Relaxed structures: MgHg2Zn5S8

In MgHg2Zn5S8, one Zn atom in 15 (site 4 of 5) was replaced by Al, Ga or Sb. All runs used one cell of 48 atoms, in which the atoms and the lattice relaxed.

MgHg2Zn5S8 (P3m1), relaxed in r2SCAN+rVV10:
{"group": "P3m1", "cell": {"a": 3.891, "c": 25.822}, "sites": [["Hg", "1b", "1/3", "2/3", 0.501], ["Hg", "1c", "2/3", "1/3", 0.7592], ["Mg", "1a", 0, 0, 0.2447], ["S", "1a", 0, 0, 0.3392], ["S", "1a", 0, 0, 0.7153], ["S", "1a", 0, 0, 0.9742], ["S", "1b", "1/3", "2/3", 0.0925], ["S", "1b", "1/3", "2/3", 0.5982], ["S", "1c", "2/3", "1/3", 0.2109], ["S", "1c", "2/3", "1/3", 0.4573], ["S", "1c", "2/3", "1/3", 0.8563], ["Zn", "1a", 0, 0, 0.6258], ["Zn", "1a", 0, 0, 0.8843], ["Zn", "1b", "1/3", "2/3", 0.0026], ["Zn", "1c", "2/3", "1/3", 0.121], ["Zn", "1c", "2/3", "1/3", 0.368]]}

MgHg2Zn5S8 (P3m1), relaxed in HSE06:
{"group": "P3m1", "cell": {"a": 3.935, "c": 25.915}, "sites": [["Hg", "1b", "1/3", "2/3", 0.5001], ["Hg", "1c", "2/3", "1/3", 0.7576], ["Mg", "1a", 0, 0, 0.2451], ["S", "1a", 0, 0, 0.3397], ["S", "1a", 0, 0, 0.7159], ["S", "1a", 0, 0, 0.974], ["S", "1b", "1/3", "2/3", 0.093], ["S", "1b", "1/3", "2/3", 0.5976], ["S", "1c", "2/3", "1/3", 0.2122], ["S", "1c", "2/3", "1/3", 0.4585], ["S", "1c", "2/3", "1/3", 0.8551], ["Zn", "1a", 0, 0, 0.6256], ["Zn", "1a", 0, 0, 0.8834], ["Zn", "1b", "1/3", "2/3", 0.0025], ["Zn", "1c", "2/3", "1/3", 0.1217], ["Zn", "1c", "2/3", "1/3", 0.3684]]}

Al substituting for Zn (site 4 of 5) in MgHg2Zn5S8 (P3m1), 1 in 15, relaxed in r2SCAN:
{"group": "P31m", "cell": {"a": 6.772, "c": 26.102}, "sites": [["Al", "1a", 0, 0, 0.368], ["Hg", "1a", 0, 0, 0.7598], ["Hg", "2b", "1/3", "2/3", 0.7602], ["Hg", "3c", 0, 0.3377, 0.5029], ["Mg", "3c", 0, 0.6687, 0.2418], ["S", "1a", 0, 0, 0.2091], ["S", "1a", 0, 0, 0.4525], ["S", "1a", 0, 0, 0.8576], ["S", "2b", "1/3", "2/3", 0.2105], ["S", "2b", "1/3", "2/3", 0.4558], ["S", "2b", "1/3", "2/3", 0.8578], ["S", "3c", 0, 0.3321, 0.599], ["S", "3c", 0, 0.3339, 0.0925], ["S", "3c", 0, 0.6661, 0.7163], ["S", "3c", 0, 0.6669, 0.9751], ["S", "3c", 0, 0.6774, 0.3372], ["Zn", "1a", 0, 0, 0.1189], ["Zn", "2b", "1/3", "2/3", 0.1199], ["Zn", "2b", "1/3", "2/3", 0.3693], ["Zn", "3c", 0, 0.3337, 0.0022], ["Zn", "3c", 0, 0.6658, 0.6278], ["Zn", "3c", 0, 0.667, 0.8847]]}

Al substituting for Zn (site 4 of 5) in MgHg2Zn5S8 (P3m1), 1 in 15, relaxed in PBEsol:
{"group": "P31m", "cell": {"a": 6.739, "c": 25.874}, "sites": [["Al", "1a", 0, 0, 0.369], ["Hg", "1a", 0, 0, 0.7593], ["Hg", "2b", "1/3", "2/3", 0.7597], ["Hg", "3c", 0, 0.3378, 0.503], ["Mg", "3c", 0, 0.6686, 0.2423], ["S", "1a", 0, 0, 0.2089], ["S", "1a", 0, 0, 0.4548], ["S", "1a", 0, 0, 0.8568], ["S", "2b", "1/3", "2/3", 0.2102], ["S", "2b", "1/3", "2/3", 0.4571], ["S", "2b", "1/3", "2/3", 0.857], ["S", "3c", 0, 0.3321, 0.599], ["S", "3c", 0, 0.3339, 0.0922], ["S", "3c", 0, 0.6662, 0.7164], ["S", "3c", 0, 0.6669, 0.9746], ["S", "3c", 0, 0.6752, 0.3385], ["Zn", "1a", 0, 0, 0.1184], ["Zn", "2b", "1/3", "2/3", 0.1194], ["Zn", "2b", "1/3", "2/3", 0.3699], ["Zn", "3c", 0, 0.3337, 0.0016], ["Zn", "3c", 0, 0.6657, 0.6276], ["Zn", "3c", 0, 0.6669, 0.884]]}

Al substituting for Zn (site 4 of 5) in MgHg2Zn5S8 (P3m1), 1 in 15, relaxed in r2SCAN+rVV10:
{"group": "P31m", "cell": {"a": 6.738, "c": 26.025}, "sites": [["Al", "1a", 0, 0, 0.3681], ["Hg", "1a", 0, 0, 0.7601], ["Hg", "2b", "1/3", "2/3", 0.7606], ["Hg", "3c", 0, 0.3375, 0.5032], ["Mg", "3c", 0, 0.6686, 0.2418], ["S", "1a", 0, 0, 0.2088], ["S", "1a", 0, 0, 0.4527], ["S", "1a", 0, 0, 0.8576], ["S", "2b", "1/3", "2/3", 0.2102], ["S", "2b", "1/3", "2/3", 0.4558], ["S", "2b", "1/3", "2/3", 0.8579], ["S", "3c", 0, 0.332, 0.5991], ["S", "3c", 0, 0.334, 0.0923], ["S", "3c", 0, 0.666, 0.7163], ["S", "3c", 0, 0.667, 0.975], ["S", "3c", 0, 0.6767, 0.3372], ["Zn", "1a", 0, 0, 0.1186], ["Zn", "2b", "1/3", "2/3", 0.1197], ["Zn", "2b", "1/3", "2/3", 0.3693], ["Zn", "3c", 0, 0.3338, 0.002], ["Zn", "3c", 0, 0.6657, 0.6279], ["Zn", "3c", 0, 0.667, 0.8847]]}

Al substituting for Zn (site 4 of 5) in MgHg2Zn5S8 (P3m1), 1 in 15, relaxed in HSE06:
{"group": "P31m", "cell": {"a": 6.819, "c": 26.073}, "sites": [["Al", "1a", 0, 0, 0.3684], ["Hg", "1a", 0, 0, 0.7582], ["Hg", "2b", "1/3", "2/3", 0.7587], ["Hg", "3c", 0, 0.3368, 0.502], ["Mg", "3c", 0, 0.6689, 0.2426], ["S", "1a", 0, 0, 0.2104], ["S", "1a", 0, 0, 0.4534], ["S", "1a", 0, 0, 0.8563], ["S", "2b", "1/3", "2/3", 0.212], ["S", "2b", "1/3", "2/3", 0.4572], ["S", "2b", "1/3", "2/3", 0.8565], ["S", "3c", 0, 0.332, 0.5982], ["S", "3c", 0, 0.334, 0.093], ["S", "3c", 0, 0.6662, 0.7168], ["S", "3c", 0, 0.6669, 0.9748], ["S", "3c", 0, 0.6789, 0.3382], ["Zn", "1a", 0, 0, 0.1195], ["Zn", "2b", "1/3", "2/3", 0.1206], ["Zn", "2b", "1/3", "2/3", 0.3698], ["Zn", "3c", 0, 0.3338, 0.002], ["Zn", "3c", 0, 0.6658, 0.6273], ["Zn", "3c", 0, 0.6669, 0.8837]]}

Ga substituting for Zn (site 4 of 5) in MgHg2Zn5S8 (P3m1), 1 in 15, relaxed in r2SCAN:
{"group": "P31m", "cell": {"a": 6.779, "c": 26.074}, "sites": [["Ga", "1a", 0, 0, 0.3682], ["Hg", "1a", 0, 0, 0.7598], ["Hg", "2b", "1/3", "2/3", 0.76], ["Hg", "3c", 0, 0.3377, 0.5028], ["Mg", "3c", 0, 0.6673, 0.2419], ["S", "1a", 0, 0, 0.2097], ["S", "1a", 0, 0, 0.4545], ["S", "1a", 0, 0, 0.8574], ["S", "2b", "1/3", "2/3", 0.2101], ["S", "2b", "1/3", "2/3", 0.4561], ["S", "2b", "1/3", "2/3", 0.8575], ["S", "3c", 0, 0.3326, 0.5991], ["S", "3c", 0, 0.3335, 0.0924], ["S", "3c", 0, 0.6665, 0.7163], ["S", "3c", 0, 0.6667, 0.9749], ["S", "3c", 0, 0.67, 0.3372], ["Zn", "1a", 0, 0, 0.1194], ["Zn", "2b", "1/3", "2/3", 0.1197], ["Zn", "2b", "1/3", "2/3", 0.369], ["Zn", "3c", 0, 0.3334, 0.0021], ["Zn", "3c", 0, 0.6661, 0.6277], ["Zn", "3c", 0, 0.6668, 0.8846]]}

Ga substituting for Zn (site 4 of 5) in MgHg2Zn5S8 (P3m1), 1 in 15, relaxed in PBEsol:
{"group": "P31m", "cell": {"a": 6.745, "c": 25.851}, "sites": [["Ga", "1a", 0, 0, 0.3693], ["Hg", "1a", 0, 0, 0.7594], ["Hg", "2b", "1/3", "2/3", 0.7594], ["Hg", "3c", 0, 0.3379, 0.5029], ["Mg", "3c", 0, 0.6671, 0.2424], ["S", "1a", 0, 0, 0.2095], ["S", "1a", 0, 0, 0.4568], ["S", "1a", 0, 0, 0.8568], ["S", "2b", "1/3", "2/3", 0.2097], ["S", "2b", "1/3", "2/3", 0.4573], ["S", "2b", "1/3", "2/3", 0.8568], ["S", "3c", 0, 0.3327, 0.5992], ["S", "3c", 0, 0.3334, 0.092], ["S", "3c", 0, 0.6666, 0.7165], ["S", "3c", 0, 0.6667, 0.9744], ["S", "3c", 0, 0.6681, 0.3385], ["Zn", "1a", 0, 0, 0.119], ["Zn", "2b", "1/3", "2/3", 0.1192], ["Zn", "2b", "1/3", "2/3", 0.3695], ["Zn", "3c", 0, 0.3334, 0.0016], ["Zn", "3c", 0, 0.6661, 0.6275], ["Zn", "3c", 0, 0.6667, 0.8839]]}

Ga substituting for Zn (site 4 of 5) in MgHg2Zn5S8 (P3m1), 1 in 15, relaxed in r2SCAN+rVV10:
{"group": "P31m", "cell": {"a": 6.744, "c": 25.997}, "sites": [["Ga", "1a", 0, 0, 0.3683], ["Hg", "1a", 0, 0, 0.7601], ["Hg", "2b", "1/3", "2/3", 0.7603], ["Hg", "3c", 0, 0.3376, 0.5031], ["Mg", "3c", 0, 0.6673, 0.242], ["S", "1a", 0, 0, 0.2094], ["S", "1a", 0, 0, 0.4546], ["S", "1a", 0, 0, 0.8575], ["S", "2b", "1/3", "2/3", 0.2098], ["S", "2b", "1/3", "2/3", 0.4561], ["S", "2b", "1/3", "2/3", 0.8576], ["S", "3c", 0, 0.3326, 0.5993], ["S", "3c", 0, 0.3335, 0.0921], ["S", "3c", 0, 0.6665, 0.7163], ["S", "3c", 0, 0.6667, 0.9748], ["S", "3c", 0, 0.6699, 0.3372], ["Zn", "1a", 0, 0, 0.1192], ["Zn", "2b", "1/3", "2/3", 0.1195], ["Zn", "2b", "1/3", "2/3", 0.3691], ["Zn", "3c", 0, 0.3334, 0.002], ["Zn", "3c", 0, 0.6661, 0.6277], ["Zn", "3c", 0, 0.6668, 0.8846]]}

Ga substituting for Zn (site 4 of 5) in MgHg2Zn5S8 (P3m1), 1 in 15, relaxed in HSE06:
{"group": "P31m", "cell": {"a": 6.825, "c": 26.057}, "sites": [["Ga", "1a", 0, 0, 0.3686], ["Hg", "1a", 0, 0, 0.7583], ["Hg", "2b", "1/3", "2/3", 0.7585], ["Hg", "3c", 0, 0.3372, 0.502], ["Mg", "3c", 0, 0.6675, 0.2426], ["S", "1a", 0, 0, 0.2109], ["S", "1a", 0, 0, 0.4555], ["S", "1a", 0, 0, 0.8562], ["S", "2b", "1/3", "2/3", 0.2114], ["S", "2b", "1/3", "2/3", 0.4575], ["S", "2b", "1/3", "2/3", 0.8562], ["S", "3c", 0, 0.3326, 0.5985], ["S", "3c", 0, 0.3335, 0.0928], ["S", "3c", 0, 0.6665, 0.7169], ["S", "3c", 0, 0.6667, 0.9745], ["S", "3c", 0, 0.6718, 0.338], ["Zn", "1a", 0, 0, 0.1199], ["Zn", "2b", "1/3", "2/3", 0.1204], ["Zn", "2b", "1/3", "2/3", 0.3695], ["Zn", "3c", 0, 0.3335, 0.0019], ["Zn", "3c", 0, 0.6661, 0.6273], ["Zn", "3c", 0, 0.6668, 0.8836]]}

Sb substituting for Zn (site 4 of 5) in MgHg2Zn5S8 (P3m1), 1 in 15, spin-polarized, relaxed in r2SCAN:
{"group": "P31m", "cell": {"a": 6.817, "c": 26.09}, "sites": [["Hg", "1a", 0, 0, 0.7603], ["Hg", "2b", "1/3", "2/3", 0.7599], ["Hg", "3c", 0, 0.3254, 0.5049], ["Mg", "3c", 0, 0.6612, 0.2411], ["S", "1a", 0, 0, 0.2092], ["S", "1a", 0, 0, 0.4608], ["S", "1a", 0, 0, 0.8571], ["S", "2b", "1/3", "2/3", 0.2073], ["S", "2b", "1/3", "2/3", 0.4621], ["S", "2b", "1/3", "2/3", 0.8569], ["S", "3c", 0, 0.3328, 0.0907], ["S", "3c", 0, 0.3344, 0.6018], ["S", "3c", 0, 0.6084, 0.3355], ["S", "3c", 0, 0.6664, 0.9737], ["S", "3c", 0, 0.6671, 0.7178], ["Sb", "1a", 0, 0, 0.3477], ["Zn", "1a", 0, 0, 0.1192], ["Zn", "2b", "1/3", "2/3", 0.1179], ["Zn", "2b", "1/3", "2/3", 0.3749], ["Zn", "3c", 0, 0.3329, 0.0012], ["Zn", "3c", 0, 0.6664, 0.8841], ["Zn", "3c", 0, 0.6675, 0.6288]]}

Sb substituting for Zn (site 4 of 5) in MgHg2Zn5S8 (P3m1), 1 in 15, spin-polarized, relaxed in PBEsol:
{"group": "P31m", "cell": {"a": 6.777, "c": 25.857}, "sites": [["Hg", "1a", 0, 0, 0.7593], ["Hg", "2b", "1/3", "2/3", 0.7595], ["Hg", "3c", 0, 0.3206, 0.5046], ["Mg", "3c", 0, 0.661, 0.2419], ["S", "1a", 0, 0, 0.2098], ["S", "1a", 0, 0, 0.4558], ["S", "1a", 0, 0, 0.8564], ["S", "2b", "1/3", "2/3", 0.2074], ["S", "2b", "1/3", "2/3", 0.4638], ["S", "2b", "1/3", "2/3", 0.8565], ["S", "3c", 0, 0.3327, 0.0908], ["S", "3c", 0, 0.3332, 0.6013], ["S", "3c", 0, 0.6076, 0.337], ["S", "3c", 0, 0.6664, 0.7176], ["S", "3c", 0, 0.6664, 0.9736], ["Sb", "1a", 0, 0, 0.3481], ["Zn", "1a", 0, 0, 0.1192], ["Zn", "2b", "1/3", "2/3", 0.1177], ["Zn", "2b", "1/3", "2/3", 0.3765], ["Zn", "3c", 0, 0.3328, 0.0009], ["Zn", "3c", 0, 0.6668, 0.8836], ["Zn", "3c", 0, 0.6669, 0.6284]]}

Sb substituting for Zn (site 4 of 5) in MgHg2Zn5S8 (P3m1), 1 in 15, spin-polarized, relaxed in r2SCAN+rVV10:
{"group": "P31m", "cell": {"a": 6.783, "c": 25.997}, "sites": [["Hg", "1a", 0, 0, 0.7603], ["Hg", "2b", "1/3", "2/3", 0.7601], ["Hg", "3c", 0, 0.3231, 0.5051], ["Mg", "3c", 0, 0.6614, 0.2414], ["S", "1a", 0, 0, 0.209], ["S", "1a", 0, 0, 0.4591], ["S", "1a", 0, 0, 0.857], ["S", "2b", "1/3", "2/3", 0.2072], ["S", "2b", "1/3", "2/3", 0.4626], ["S", "2b", "1/3", "2/3", 0.8569], ["S", "3c", 0, 0.3329, 0.0905], ["S", "3c", 0, 0.3342, 0.6018], ["S", "3c", 0, 0.6068, 0.3357], ["S", "3c", 0, 0.6665, 0.9736], ["S", "3c", 0, 0.6669, 0.7176], ["Sb", "1a", 0, 0, 0.3473], ["Zn", "1a", 0, 0, 0.1189], ["Zn", "2b", "1/3", "2/3", 0.1179], ["Zn", "2b", "1/3", "2/3", 0.3756], ["Zn", "3c", 0, 0.333, 0.0011], ["Zn", "3c", 0, 0.6665, 0.884], ["Zn", "3c", 0, 0.6675, 0.6287]]}

Sb substituting for Zn (site 4 of 5) in MgHg2Zn5S8 (P3m1), 1 in 15, spin-polarized, relaxed in HSE06:
{"group": "P31m", "cell": {"a": 6.857, "c": 26.115}, "sites": [["Hg", "1a", 0, 0, 0.7591], ["Hg", "2b", "1/3", "2/3", 0.7586], ["Hg", "3c", 0, 0.3273, 0.5044], ["Mg", "3c", 0, 0.6613, 0.2415], ["S", "1a", 0, 0, 0.2102], ["S", "1a", 0, 0, 0.4637], ["S", "1a", 0, 0, 0.856], ["S", "2b", "1/3", "2/3", 0.2083], ["S", "2b", "1/3", "2/3", 0.463], ["S", "2b", "1/3", "2/3", 0.8557], ["S", "3c", 0, 0.3328, 0.091], ["S", "3c", 0, 0.3347, 0.6015], ["S", "3c", 0, 0.6123, 0.3358], ["S", "3c", 0, 0.6664, 0.9733], ["S", "3c", 0, 0.6672, 0.7184], ["Sb", "1a", 0, 0, 0.3483], ["Zn", "1a", 0, 0, 0.1196], ["Zn", "2b", "1/3", "2/3", 0.1184], ["Zn", "2b", "1/3", "2/3", 0.375], ["Zn", "3c", 0, 0.3329, 0.001], ["Zn", "3c", 0, 0.6664, 0.8832], ["Zn", "3c", 0, 0.6676, 0.6286]]}
